Relaxed structures: LiCa2NS

In LiCa2NS, every Ca atom was replaced by Mg, Sr or Ba. Each began in the structure of LiCa2NS, and the atoms and the lattice relaxed within its symmetry.

LiCa2NS (P4/mmm), relaxed in PBEsol (VASP):
{"group": "P4/mmm", "cell": {"a": 4.715, "c": 3.873}, "sites": [["Ca", "2e", 0, 0.5, 0.5], ["Li", "1a", 0, 0, 0], ["N", "1b", 0, 0, 0.5], ["S", "1c", 0.5, 0.5, 0]]}

LiCa2NS (P4/mmm), relaxed in WC (Quantum ESPRESSO):
{"group": "P4/mmm", "cell": {"a": 4.71, "c": 3.884}, "sites": [["Ca", "2e", 0, 0.5, 0.5], ["Li", "1a", 0, 0, 0], ["N", "1b", 0, 0, 0.5], ["S", "1c", 0.5, 0.5, 0]]}

LiCa2NS (P4/mmm), relaxed in r2SCAN+D3(BJ) (VASP):
{"group": "P4/mmm", "cell": {"a": 4.731, "c": 3.87}, "sites": [["Ca", "2e", 0, 0.5, 0.5], ["Li", "1a", 0, 0, 0], ["N", "1b", 0, 0, 0.5], ["S", "1c", 0.5, 0.5, 0]]}

LiCa2NS (P4/mmm), relaxed in LDA (SIESTA):
{"group": "P4/mmm", "cell": {"a": 4.663, "c": 3.827}, "sites": [["Ca", "2e", 0, 0.5, 0.5], ["Li", "1a", 0, 0, 0], ["N", "1b", 0, 0, 0.5], ["S", "1c", 0.5, 0.5, 0]]}

LiMg2NS (P4/mmm), unstable to distortion according to a learned potential, relaxed in PBEsol (VASP):
{"group": "P4/mmm", "cell": {"a": 4.117, "c": 3.932}, "sites": [["Li", "1a", 0, 0, 0], ["Mg", "2e", 0, 0.5, 0.5], ["N", "1b", 0, 0, 0.5], ["S", "1c", 0.5, 0.5, 0]]}

LiMg2NS (P4/mmm), unstable to distortion according to a learned potential, relaxed in WC (Quantum ESPRESSO):
{"group": "P4/mmm", "cell": {"a": 4.136, "c": 3.947}, "sites": [["Li", "1a", 0, 0, 0], ["Mg", "2e", 0, 0.5, 0.5], ["N", "1b", 0, 0, 0.5], ["S", "1c", 0.5, 0.5, 0]]}

LiMg2NS (P4/mmm), unstable to distortion according to a learned potential, relaxed in LDA (SIESTA):
{"group": "P4/mmm", "cell": {"a": 4.108, "c": 3.897}, "sites": [["Li", "1a", 0, 0, 0], ["Mg", "2e", 0, 0.5, 0.5], ["N", "1b", 0, 0, 0.5], ["S", "1c", 0.5, 0.5, 0]]}

LiSr2NS (P4/mmm), relaxed in PBEsol (VASP):
{"group": "P4/mmm", "cell": {"a": 5.083, "c": 3.915}, "sites": [["Li", "1a", 0, 0, 0], ["N", "1b", 0, 0, 0.5], ["S", "1c", 0.5, 0.5, 0], ["Sr", "2e", 0, 0.5, 0.5]]}

LiSr2NS (P4/mmm), relaxed in WC (Quantum ESPRESSO):
{"group": "P4/mmm", "cell": {"a": 5.072, "c": 3.923}, "sites": [["Li", "1a", 0, 0, 0], ["N", "1b", 0, 0, 0.5], ["S", "1c", 0.5, 0.5, 0], ["Sr", "2e", 0, 0.5, 0.5]]}

LiBa2NS (P4/mmm), unstable to distortion according to a learned potential, relaxed in PBEsol (VASP):
{"group": "P4/mmm", "cell": {"a": 5.406, "c": 3.967}, "sites": [["Ba", "2e", 0, 0.5, 0.5], ["Li", "1a", 0, 0, 0], ["N", "1b", 0, 0, 0.5], ["S", "1c", 0.5, 0.5, 0]]}

LiBa2NS (P4/mmm), unstable to distortion according to a learned potential, relaxed in WC (Quantum ESPRESSO):
{"group": "P4/mmm", "cell": {"a": 5.41, "c": 3.978}, "sites": [["Ba", "2e", 0, 0.5, 0.5], ["Li", "1a", 0, 0, 0], ["N", "1b", 0, 0, 0.5], ["S", "1c", 0.5, 0.5, 0]]}

LiBa2NS (P4/mmm), unstable to distortion according to a learned potential, relaxed in r2SCAN+D3(BJ) (VASP):
{"group": "P4/mmm", "cell": {"a": 5.454, "c": 3.975}, "sites": [["Ba", "2e", 0, 0.5, 0.5], ["Li", "1a", 0, 0, 0], ["N", "1b", 0, 0, 0.5], ["S", "1c", 0.5, 0.5, 0]]}

LiBa2NS (P4/mmm), unstable to distortion according to a learned potential, relaxed in LDA (SIESTA):
{"group": "P4/mmm", "cell": {"a": 5.389, "c": 3.921}, "sites": [["Ba", "2e", 0, 0.5, 0.5], ["Li", "1a", 0, 0, 0], ["N", "1b", 0, 0, 0.5], ["S", "1c", 0.5, 0.5, 0]]}

LiSr2NS (P4/mmm), held on the lattice of LiCa2NS, relaxed in r2SCAN (VASP):
{"group": "P4/mmm", "cell": {"a": 4.756, "c": 3.901}, "sites": [["Li", "1a", 0, 0, 0], ["N", "1b", 0, 0, 0.5], ["S", "1c", 0.5, 0.5, 0], ["Sr", "2e", 0, 0.5, 0.5]]}

LiSr2NS (P4/mmm), held on the lattice of LiCa2NS, relaxed in PBEsol (VASP):
{"group": "P4/mmm", "cell": {"a": 4.715, "c": 3.873}, "sites": [["Li", "1a", 0, 0, 0], ["N", "1b", 0, 0, 0.5], ["S", "1c", 0.5, 0.5, 0], ["Sr", "2e", 0, 0.5, 0.5]]}

LiSr2NS (P4/mmm), held on the lattice of LiCa2NS, relaxed in WC (Quantum ESPRESSO):
{"group": "P4/mmm", "cell": {"a": 4.71, "c": 3.885}, "sites": [["Li", "1a", 0, 0, 0], ["N", "1b", 0, 0, 0.5], ["S", "1c", 0.5, 0.5, 0], ["Sr", "2e", 0, 0.5, 0.5]]}

LiSr2NS (P4/mmm), held on the lattice of LiCa2NS, relaxed in LDA (SIESTA):
{"group": "P4/mmm", "cell": {"a": 4.663, "c": 3.827}, "sites": [["Li", "1a", 0, 0, 0], ["N", "1b", 0, 0, 0.5], ["S", "1c", 0.5, 0.5, 0], ["Sr", "2e", 0, 0.5, 0.5]]}
